Relaxed structures: GaAlNSb

In GaAlNSb, one N atom in 8 was replaced by C, O or As. All runs used one cell of 32 atoms, in which the atoms and the lattice relaxed.

C substituting for N in GaAlNSb (Cc), 1 in 8, relaxed in r2SCAN:
32
Lattice="7.5464 -0.0023 0.0368 -3.7478 7.5291 5.0672 -3.7433 -7.5262 5.0663" pbc="T T T"
Sb -0.931 -0.955 1.272
N 2.808 -0.887 1.293
Al 1.369 -0.534 2.539
Ga 0.583 2.465 2.547
Al 5.158 3.285 2.539
Ga 4.353 -1.312 2.597
N 4.708 -2.901 3.822
Sb 0.966 -2.832 3.827
N 0.95 0.886 3.783
Sb 4.72 0.994 3.823
N 4.713 4.637 3.849
Sb 0.943 4.712 3.832
Al -0.47 0.532 5.033
Al -0.491 -7.025 5.094
Ga 2.484 -6.222 5.103
Al 3.272 -3.243 5.074
Ga -1.312 -2.42 5.116
Ga 2.466 1.304 5.116
Al 3.261 4.28 5.078
Ga -1.311 5.057 5.123
Sb -0.898 -4.742 6.334
Sb -0.921 2.789 6.349
N 2.845 -4.638 6.362
Sb -4.68 -0.957 6.355
C -0.938 -0.87 6.35
N 2.831 2.89 6.366
Ga 0.571 -1.328 7.61
Al -2.404 -0.498 7.621
Ga -3.175 2.444 7.628
Al 1.399 3.244 7.617
N -2.822 0.88 8.916
Sb -6.527 0.965 8.867

C substituting for N in GaAlNSb (Cc), 1 in 8, relaxed in PBEsol:
32
Lattice="7.5491 -0.002 0.0207 -3.7595 7.5278 5.0236 -3.7554 -7.5244 5.0215" pbc="T T T"
Sb -0.936 -0.959 1.264
N 2.81 -0.894 1.275
Al 1.377 -0.524 2.512
Ga 0.572 2.459 2.521
Al 5.167 3.299 2.496
Ga 4.338 -1.317 2.563
N 0.948 0.896 3.742
N 4.705 -2.895 3.769
Sb 0.95 -2.827 3.793
Sb 4.711 0.999 3.773
N 4.711 4.646 3.8
Sb 0.93 4.719 3.793
Al -0.491 -7.032 5.043
Ga 2.469 -6.213 5.047
Al 3.273 -3.256 5.01
Al -0.471 0.521 4.98
Al 3.263 4.268 5.016
Ga -1.345 -2.413 5.066
Ga 2.446 1.312 5.06
Ga -1.332 5.063 5.08
Sb -0.913 -4.738 6.271
N 2.839 -4.646 6.288
Sb -4.699 -0.961 6.298
C -0.949 -0.878 6.286
Sb -0.941 2.784 6.288
N 2.823 2.882 6.293
Ga 0.547 -1.341 7.533
Al -2.411 -0.481 7.544
Al 1.393 3.253 7.531
Ga -3.204 2.437 7.561
N -2.837 0.889 8.833
Sb -6.549 0.962 8.786

C substituting for N in GaAlNSb (Cc), 1 in 8, relaxed in HSE06:
32
Lattice="7.5548 -0.0037 0.0297 -3.758 7.5331 5.0311 -3.7506 -7.5279 5.0289" pbc="T T T"
Sb -0.93 -0.952 1.26
N 2.814 -0.899 1.281
Al 1.368 -0.535 2.517
Ga 0.569 2.464 2.524
Al 5.176 3.299 2.513
Ga 4.357 -1.316 2.575
N 0.949 0.895 3.748
N 4.711 -2.899 3.788
Sb 0.961 -2.84 3.794
Sb 4.712 1.011 3.782
N 4.719 4.642 3.817
Sb 0.95 4.711 3.799
Al 3.267 -3.238 5.029
Al -0.463 0.527 4.993
Al 3.26 4.277 5.035
Al -0.483 -7.044 5.053
Ga 2.471 -6.217 5.059
Ga -1.319 -2.418 5.078
Ga 2.449 1.308 5.073
Ga -1.311 5.053 5.089
Sb -0.904 -4.765 6.287
N 2.843 -4.643 6.304
Sb -4.686 -0.947 6.308
C -0.945 -0.868 6.302
Sb -0.934 2.774 6.304
N 2.827 2.882 6.31
Ga 0.57 -1.328 7.555
Al -2.416 -0.496 7.563
Ga -3.201 2.442 7.57
Al 1.4 3.253 7.555
N -2.834 0.89 8.847
Sb -6.544 0.986 8.811

O substituting for N in GaAlNSb (Cc), 1 in 8, relaxed in r2SCAN:
32
Lattice="7.4621 -0.0225 0.15 -3.6503 7.4311 5.0648 -3.6072 -7.4947 5.1902" pbc="T T T"
N 2.828 -0.903 1.345
Sb 6.566 -0.975 1.424
Al 1.382 -0.538 2.573
Ga 0.603 2.422 2.563
Ga 4.323 -1.315 2.701
Al 5.104 3.282 2.666
Sb 1.046 -2.802 3.922
N 0.949 0.833 3.851
Sb 4.588 0.991 3.864
Sb 1.1 4.615 3.878
N 4.652 -2.882 3.979
N -2.64 4.481 4.029
Al -0.591 0.576 4.939
Ga -1.273 -2.485 5.048
Al -0.302 -7.034 5.239
Ga -1.116 4.908 5.226
Ga 2.557 -6.196 5.342
Al 3.274 -3.207 5.327
Ga 2.439 1.169 5.32
Al 3.321 4.106 5.304
O -1.197 -0.761 6.018
N -4.56 2.781 6.445
Sb -0.769 -4.643 6.458
Sb -0.738 2.661 6.507
N 2.909 -4.627 6.608
Sb -4.555 -0.977 6.604
Al -2.019 -0.608 7.708
Ga -3.022 2.338 7.756
Al 1.483 3.122 7.83
Ga 0.658 -1.477 8.195
N -2.562 0.775 9.019
Sb -6.24 0.948 9.091

O substituting for N in GaAlNSb (Cc), 1 in 8, relaxed in PBEsol:
32
Lattice="7.4547 -0.0211 0.1329 -3.6561 7.4249 5.0248 -3.6162 -7.4958 5.1577" pbc="T T T"
N 2.828 -0.92 1.328
Sb 6.555 -0.977 1.384
Al 1.384 -0.529 2.541
Ga 0.594 2.406 2.533
Al 5.11 3.306 2.618
Ga 4.31 -1.326 2.669
N 0.948 0.839 3.817
Sb 4.557 1.003 3.797
Sb 1.093 4.609 3.836
N 4.639 -2.868 3.936
Sb 1.038 -2.803 3.885
N -2.64 4.482 3.998
Al -0.607 0.576 4.877
Ga -1.283 -2.475 5.015
Al -0.291 -7.063 5.202
Al 3.318 4.077 5.245
Ga -1.129 4.898 5.187
Ga 2.532 -6.182 5.292
Al 3.276 -3.208 5.282
Ga 2.408 1.161 5.275
O -1.209 -0.753 5.971
Sb -0.781 -4.651 6.396
N -4.568 2.757 6.399
N 2.901 -4.635 6.544
Sb -0.751 2.651 6.466
Sb -4.577 -0.983 6.586
Al -2.03 -0.6 7.65
Ga -3.053 2.321 7.699
Al 1.48 3.128 7.766
Ga 0.592 -1.48 8.132
N -2.573 0.777 8.943
Sb -6.244 0.946 9.04

O substituting for N in GaAlNSb (Cc), 1 in 8, relaxed in HSE06:
32
Lattice="7.4685 -0.0271 0.1461 -3.6599 7.4331 5.0281 -3.6077 -7.4958 5.1578" pbc="T T T"
N 2.834 -0.914 1.337
Sb 6.576 -0.982 1.408
Ga 0.601 2.422 2.543
Al 1.386 -0.533 2.553
Al 5.112 3.278 2.641
Ga 4.324 -1.325 2.679
N 0.951 0.841 3.826
Sb 4.59 0.989 3.828
Sb 1.102 4.621 3.849
N 4.659 -2.88 3.949
Sb 1.05 -2.802 3.892
N -2.639 4.479 4.002
Al -0.597 0.573 4.899
Ga -1.273 -2.476 5.014
Al -0.302 -7.046 5.207
Ga -1.123 4.903 5.194
Ga 2.554 -6.198 5.304
Al 3.282 -3.214 5.289
Ga 2.43 1.167 5.28
Al 3.325 4.096 5.262
O -1.201 -0.76 5.979
Sb -0.765 -4.644 6.409
N -4.568 2.773 6.399
Sb -0.742 2.652 6.471
N 2.916 -4.639 6.56
Sb -4.561 -0.979 6.561
Al -2.043 -0.6 7.651
Ga -3.04 2.334 7.705
Al 1.484 3.122 7.775
Ga 0.651 -1.487 8.144
N -2.571 0.781 8.961
Sb -6.25 0.953 9.034

As substituting for N in GaAlNSb (Cc), 1 in 8, relaxed in r2SCAN:
32
Lattice="7.6303 -0.0045 0.0526 -3.7818 7.6093 5.1602 -3.7727 -7.6049 5.1602" pbc="T T T"
Sb -0.936 -0.967 1.296
N 2.842 -0.9 1.338
Ga 0.654 2.6 2.518
Ga 4.403 -1.345 2.617
Al 1.387 -0.512 2.559
Al 5.229 3.295 2.625
N 1.055 0.987 3.737
N 4.683 -3.012 3.804
Sb 1.004 -2.835 3.833
Sb 4.778 0.959 3.846
N -2.785 4.627 3.982
Sb 0.97 4.75 3.985
Ga -1.37 -2.737 4.937
Al -0.438 0.815 4.855
Ga 2.512 -6.291 5.245
Al 3.274 -3.288 5.158
Ga 2.552 1.311 5.204
Al 3.324 4.317 5.221
Al -0.555 -7.021 5.307
Ga -1.272 5.074 5.316
Sb -4.708 -0.969 6.439
Sb -0.835 -4.724 6.491
N 2.894 -4.671 6.49
As -0.929 -0.917 6.463
Sb -0.945 2.797 6.481
N 2.868 2.899 6.496
Al 1.362 3.179 7.707
Ga -3.206 2.488 7.78
Ga 0.855 -1.396 8.007
Al -2.693 -0.462 8.022
Sb -6.586 0.965 9.096
N -2.914 0.976 9.214

As substituting for N in GaAlNSb (Cc), 1 in 8, relaxed in PBEsol:
32
Lattice="7.6311 -0.0061 0.039 -3.7925 7.6031 5.118 -3.7805 -7.5967 5.1174" pbc="T T T"
Sb -0.94 -0.964 1.286
N 2.845 -0.909 1.322
Al 1.393 -0.498 2.528
Ga 0.648 2.6 2.488
Ga 4.39 -1.359 2.58
Al 5.249 3.306 2.597
N 4.67 -3.01 3.744
N 1.062 1.002 3.693
Sb 0.993 -2.826 3.789
Sb 4.764 0.953 3.792
N -2.778 4.625 3.962
Sb 0.965 4.745 3.962
Al -0.443 0.806 4.793
Ga -1.391 -2.729 4.881
Al 3.275 -3.297 5.093
Ga 2.529 1.319 5.142
Ga 2.494 -6.274 5.193
Al 3.332 4.301 5.17
Al -0.554 -7.015 5.271
Ga -1.289 5.07 5.285
Sb -0.836 -4.707 6.441
N 2.892 -4.673 6.422
Sb 2.908 -0.975 6.416
As -0.943 -0.916 6.402
Sb -0.973 2.779 6.428
N 2.858 2.885 6.428
Al 1.349 3.175 7.619
Ga -3.243 2.473 7.718
Ga 0.839 -1.403 7.935
Al -2.705 -0.453 7.958
Sb -6.606 0.966 9.03
N -2.933 0.993 9.141

As substituting for N in GaAlNSb (Cc), 1 in 8, relaxed in HSE06:
32
Lattice="7.6292 -0.0049 0.0504 -3.7829 7.6064 5.1313 -3.773 -7.6022 5.1323" pbc="T T T"
Sb -0.934 -0.967 1.289
N 2.844 -0.905 1.332
Al 1.389 -0.505 2.543
Ga 0.653 2.598 2.499
Ga 4.396 -1.352 2.598
Al 5.235 3.298 2.612
N 1.06 0.995 3.716
N 4.679 -3.009 3.774
Sb 1.006 -2.831 3.805
Sb 4.778 0.958 3.817
N -2.78 4.627 3.967
Sb 0.972 4.746 3.969
Al -0.439 0.81 4.819
Ga -1.376 -2.732 4.898
Al 3.274 -3.29 5.125
Ga 2.502 -6.283 5.216
Ga 2.545 1.312 5.17
Al 3.328 4.309 5.194
Al -0.553 -7.018 5.284
Ga -1.279 5.073 5.293
Sb -4.709 -0.971 6.404
As -0.931 -0.917 6.427
Sb -0.951 2.788 6.444
Sb -0.829 -4.716 6.455
N 2.895 -4.674 6.452
N 2.867 2.888 6.458
Ga -3.219 2.48 7.738
Al 1.357 3.177 7.656
Ga 0.849 -1.398 7.971
Al -2.694 -0.464 7.984
Sb -6.587 0.97 9.053
N -2.918 0.982 9.162
